Relaxed structures: Fe5GaAl4

Films of Fe5GaAl4 were cut with (110) or (101) faces. Each has the bulk's composition, and bare surfaces. Indices refer to the conventional cell of the ordered crystal (P4/mmm). On the cubic axes of the simpler crystal in which Al and Ga aren't told apart, (110) is of the type {110} and (101) is of the type {510}. The in-plane lattice was held at the bulk's, and all atoms relaxed.

The (101) surface of Fe5GaAl4 (P4/mmm), 8.4 Å film, spin-polarized, relaxed in PBEsol:
30
Lattice="14.4976 0 0 0 2.8494 0 0 0 20.8284" pbc="T T F"
Al 0.965 1.425 6.553
Fe 8.508 0 6.819
Fe 11.275 0 6.971
Al 3.836 1.425 7.196
Ga 6.573 1.425 7.342
Fe 13.698 0 7.447
Fe 2.177 0 8.06
Al 9.696 1.425 8.356
Fe 5.095 0 8.688
Al 12.248 1.425 8.848
Fe 7.794 0 9.115
Al 0.478 1.425 9.197
Al 3.342 1.425 9.804
Fe 10.62 0 10.024
Fe 13.377 0 10.414
Ga 6.129 1.425 10.414
Fe 1.637 0 10.804
Al 8.915 1.425 11.024
Al 11.779 1.425 11.631
Fe 4.463 0 11.713
Al 0.009 1.425 11.98
Fe 7.163 0 12.14
Al 2.561 1.425 12.472
Fe 10.08 0 12.768
Fe 13.056 0 13.382
Ga 5.684 1.425 13.486
Al 8.421 1.425 13.632
Fe 0.982 0 13.857
Fe 3.749 0 14.009
Al 11.292 1.425 14.276
